Relaxed structures: LuNiSb

In LuNiSb, every Lu atom was replaced by Sc or Y. Each began in the structure of LuNiSb, and the atoms and the lattice relaxed within its symmetry.

LuNiSb (F-43m), relaxed in AM05+U (VASP):
{"group": "F-43m", "cell": {"a": 6.131}, "sites": [["Lu", "4b", 0, 0, 0.5], ["Ni", "4c", 0.25, 0.25, 0.25], ["Sb", "4a", 0, 0, 0]]}

LuNiSb (F-43m), relaxed in MS2 (GPAW):
{"group": "F-43m", "cell": {"a": 6.161}, "sites": [["Lu", "4b", 0, 0, 0.5], ["Ni", "4c", 0.25, 0.25, 0.25], ["Sb", "4a", 0, 0, 0]]}

ScNiSb (F-43m), relaxed in AM05+U (VASP):
{"group": "F-43m", "cell": {"a": 5.98}, "sites": [["Ni", "4c", 0.25, 0.25, 0.25], ["Sb", "4a", 0, 0, 0], ["Sc", "4b", 0, 0, 0.5]]}

ScNiSb (F-43m), relaxed in MS2 (GPAW):
{"group": "F-43m", "cell": {"a": 6.044}, "sites": [["Ni", "4c", 0.25, 0.25, 0.25], ["Sb", "4a", 0, 0, 0], ["Sc", "4b", 0, 0, 0.5]]}

YNiSb (F-43m), relaxed in AM05+U (VASP):
{"group": "F-43m", "cell": {"a": 6.222}, "sites": [["Ni", "4c", 0.25, 0.25, 0.25], ["Sb", "4a", 0, 0, 0], ["Y", "4b", 0, 0, 0.5]]}

YNiSb (F-43m), relaxed in MS2 (GPAW):
{"group": "F-43m", "cell": {"a": 6.281}, "sites": [["Ni", "4c", 0.25, 0.25, 0.25], ["Sb", "4a", 0, 0, 0], ["Y", "4b", 0, 0, 0.5]]}

ScNiSb (F-43m), held on the lattice of LuNiSb, spin-polarized, relaxed in r2SCAN (VASP):
{"group": "F-43m", "cell": {"a": 6.233}, "sites": [["Ni", "4c", 0.25, 0.25, 0.25], ["Sb", "4a", 0, 0, 0], ["Sc", "4b", 0, 0, 0.5]]}

ScNiSb (F-43m), held on the lattice of LuNiSb, spin-polarized, relaxed in AM05+U (VASP):
{"group": "F-43m", "cell": {"a": 6.131}, "sites": [["Ni", "4c", 0.25, 0.25, 0.25], ["Sb", "4a", 0, 0, 0], ["Sc", "4b", 0, 0, 0.5]]}
